Relaxed structures: In2AlPSb2

Films of In2AlPSb2 with (11-20) faces were cut to different thicknesses. Each has the bulk's composition, and bare surfaces. Indices refer to the conventional cell of the ordered crystal (P3m1). The in-plane lattice was held at the bulk's, and all atoms relaxed.

The (11-20) surface of In2AlPSb2 (P3m1), 4.4 Å film, relaxed in PBEsol (VASP):
12
Lattice="10.7926 0 0 0 7.5434 0 0 0 15.1773" pbc="T T F"
Sb 1.014 1.556 5.989
Sb 4.782 6.352 6.036
P 8.127 4.012 6.743
In 3.525 1.047 7.201
Al 7.097 6.043 7.327
In 10.532 3.621 7.41
In 10.532 7.392 7.767
Al 7.097 2.271 7.85
In 3.525 4.818 7.976
P 8.127 0.24 8.434
Sb 4.782 2.58 9.142
Sb 1.014 5.328 9.188

The (11-20) surface of In2AlPSb2 (P3m1), 6.5 Å film, relaxed in PBEsol (VASP):
18
Lattice="10.7926 0 0 0 7.5434 0 0 0 17.3545" pbc="T T F"
Sb 0.708 1.142 6.059
Sb 4.785 6.17 6.056
P 7.981 3.903 6.646
In 3.459 1.006 6.758
In 10.487 3.608 6.891
Al 7.211 6.092 7.152
P 8.057 0.219 8.677
In 10.68 0.299 8.677
Sb 4.728 2.624 8.677
Al 7.434 2.738 8.677
Sb 1.095 5.281 8.677
In 3.975 5.344 8.677
Al 7.211 6.092 10.203
In 10.487 3.608 10.464
In 3.459 1.006 10.596
P 7.981 3.903 10.709
Sb 0.708 1.142 11.295
Sb 4.785 6.17 11.299

The (11-20) surface of In2AlPSb2 (P3m1), 8.7 Å film, relaxed in PBEsol (VASP):
24
Lattice="10.7926 0 0 0 7.5434 0 0 0 19.5318" pbc="T T F"
Sb 0.767 1.195 5.925
Sb 4.824 6.194 5.971
In 3.463 0.95 6.841
P 7.943 3.886 6.801
In 10.435 3.514 7.013
Al 7.122 6.054 7.346
In 10.651 0.181 8.42
In 3.771 5.181 8.395
Sb 4.726 2.571 8.748
Al 7.416 2.641 8.744
P 8.067 0.168 8.779
Sb 0.966 5.182 8.772
Sb 0.966 1.41 10.76
P 8.067 3.94 10.752
Sb 4.726 6.343 10.784
Al 7.416 6.413 10.788
In 3.771 1.409 11.137
In 10.651 3.953 11.112
Al 7.122 2.282 12.185
In 10.435 7.286 12.519
P 7.943 0.114 12.73
In 3.463 4.722 12.691
Sb 4.824 2.423 13.561
Sb 0.767 4.967 13.607
